Relaxed structures: V3W2Al

In V3W2Al, one Al atom in 4 was replaced by Si, Ge or Tl. All runs used one cell of 24 atoms, in which the atoms and the lattice relaxed.

Si substituting for Al in V3W2Al (P4/mmm), 1 in 4, relaxed in r2SCAN:
{"group": "I4/mmm", "cell": {"a": 6.254, "c": 17.505}, "sites": [["Al", "2a", 0, 0, 0], ["Al", "4c", 0, 0.5, 0], ["Si", "2b", 0, 0, 0.5], ["V", "8f", 0.25, 0.25, 0.25], ["V", "16m", 0.2479, 0.2479, 0.4178], ["W", "4e", 0, 0, 0.1626], ["W", "4e", 0, 0, 0.3382], ["W", "8g", 0, 0.5, 0.1624]]}

Si substituting for Al in V3W2Al (P4/mmm), 1 in 4, relaxed in PBEsol:
{"group": "I4/mmm", "cell": {"a": 6.214, "c": 17.446}, "sites": [["Al", "2a", 0, 0, 0], ["Al", "4c", 0, 0.5, 0], ["Si", "2b", 0, 0, 0.5], ["V", "8f", 0.25, 0.25, 0.25], ["V", "16m", 0.2478, 0.2478, 0.4174], ["W", "4e", 0, 0, 0.1627], ["W", "4e", 0, 0, 0.3378], ["W", "8g", 0, 0.5, 0.1626]]}

Si substituting for Al in V3W2Al (P4/mmm), 1 in 4, relaxed in HSE06:
{"group": "I4/mmm", "cell": {"a": 6.243, "c": 17.379}, "sites": [["Al", "2a", 0, 0, 0], ["Al", "4c", 0, 0.5, 0], ["Si", "2b", 0, 0, 0.5], ["V", "8f", 0.25, 0.25, 0.25], ["V", "16m", 0.2479, 0.2479, 0.4186], ["W", "4e", 0, 0, 0.1628], ["W", "4e", 0, 0, 0.3387], ["W", "8g", 0, 0.5, 0.1622]]}

Ge substituting for Al in V3W2Al (P4/mmm), 1 in 4, relaxed in r2SCAN:
{"group": "I4/mmm", "cell": {"a": 6.26, "c": 17.577}, "sites": [["Al", "2a", 0, 0, 0], ["Al", "4c", 0, 0.5, 0], ["Ge", "2b", 0, 0, 0.5], ["V", "8f", 0.25, 0.25, 0.25], ["V", "16m", 0.2487, 0.2487, 0.4167], ["W", "4e", 0, 0, 0.1625], ["W", "4e", 0, 0, 0.3367], ["W", "8g", 0, 0.5, 0.1625]]}

Ge substituting for Al in V3W2Al (P4/mmm), 1 in 4, relaxed in PBEsol:
{"group": "I4/mmm", "cell": {"a": 6.22, "c": 17.515}, "sites": [["Al", "2a", 0, 0, 0], ["Al", "4c", 0, 0.5, 0], ["Ge", "2b", 0, 0, 0.5], ["V", "8f", 0.25, 0.25, 0.25], ["V", "16m", 0.2487, 0.2487, 0.4163], ["W", "4e", 0, 0, 0.1627], ["W", "4e", 0, 0, 0.3366], ["W", "8g", 0, 0.5, 0.1627]]}

Ge substituting for Al in V3W2Al (P4/mmm), 1 in 4, relaxed in HSE06:
{"group": "I4/mmm", "cell": {"a": 6.247, "c": 17.458}, "sites": [["Al", "2a", 0, 0, 0], ["Al", "4c", 0, 0.5, 0], ["Ge", "2b", 0, 0, 0.5], ["V", "8f", 0.25, 0.25, 0.25], ["V", "16m", 0.2487, 0.2487, 0.4174], ["W", "4e", 0, 0, 0.1625], ["W", "4e", 0, 0, 0.3369], ["W", "8g", 0, 0.5, 0.1623]]}

Tl substituting for Al in V3W2Al (P4/mmm), 1 in 4, relaxed in r2SCAN:
{"group": "I4/mmm", "cell": {"a": 6.271, "c": 17.955}, "sites": [["Al", "2a", 0, 0, 0], ["Al", "4c", 0, 0.5, 0], ["Tl", "2b", 0, 0, 0.5], ["V", "8f", 0.25, 0.25, 0.25], ["V", "16m", 0.2471, 0.2471, 0.088], ["W", "4e", 0, 0, 0.1635], ["W", "4e", 0, 0, 0.3332], ["W", "8g", 0, 0.5, 0.1638]]}

Tl substituting for Al in V3W2Al (P4/mmm), 1 in 4, relaxed in PBEsol:
{"group": "I4/mmm", "cell": {"a": 6.231, "c": 17.893}, "sites": [["Al", "2a", 0, 0, 0], ["Al", "4c", 0, 0.5, 0], ["Tl", "2b", 0, 0, 0.5], ["V", "8f", 0.25, 0.25, 0.25], ["V", "16m", 0.247, 0.247, 0.0884], ["W", "4e", 0, 0, 0.1641], ["W", "4e", 0, 0, 0.3335], ["W", "8g", 0, 0.5, 0.1641]]}

Tl substituting for Al in V3W2Al (P4/mmm), 1 in 4, relaxed in HSE06:
{"group": "I4/mmm", "cell": {"a": 6.256, "c": 17.855}, "sites": [["Al", "2a", 0, 0, 0], ["Al", "4c", 0, 0.5, 0], ["Tl", "2b", 0, 0, 0.5], ["V", "8f", 0.25, 0.25, 0.25], ["V", "16m", 0.2473, 0.2473, 0.0877], ["W", "4e", 0, 0, 0.1627], ["W", "4e", 0, 0, 0.3328], ["W", "8g", 0, 0.5, 0.1636]]}
